Relaxed structures: PdTe

In PdTe, every Te atom was replaced by S or Se. Each began in the structure of PdTe, and the atoms and the lattice relaxed within its symmetry.

PdTe (P63/mmc), relaxed in LDA (GPAW):
{"group": "P6_3/mmc", "cell": {"a": 4.121, "c": 5.558}, "sites": [["Pd", "2a", 0, 0, 0], ["Te", "2c", "1/3", "2/3", 0.25]]}

PdS (P63/mmc), relaxed in PBEsol (VASP):
{"group": "P6_3/mmc", "cell": {"a": 3.584, "c": 5.652}, "sites": [["Pd", "2a", 0, 0, 0], ["S", "2c", "1/3", "2/3", 0.25]]}

PdS (P63/mmc), relaxed in LDA (GPAW):
{"group": "P6_3/mmc", "cell": {"a": 3.567, "c": 5.592}, "sites": [["Pd", "2a", 0, 0, 0], ["S", "2c", "1/3", "2/3", 0.25]]}

PdSe (P63/mmc), relaxed in PBEsol (VASP):
{"group": "P6_3/mmc", "cell": {"a": 3.826, "c": 5.635}, "sites": [["Pd", "2a", 0, 0, 0], ["Se", "2c", "1/3", "2/3", 0.25]]}
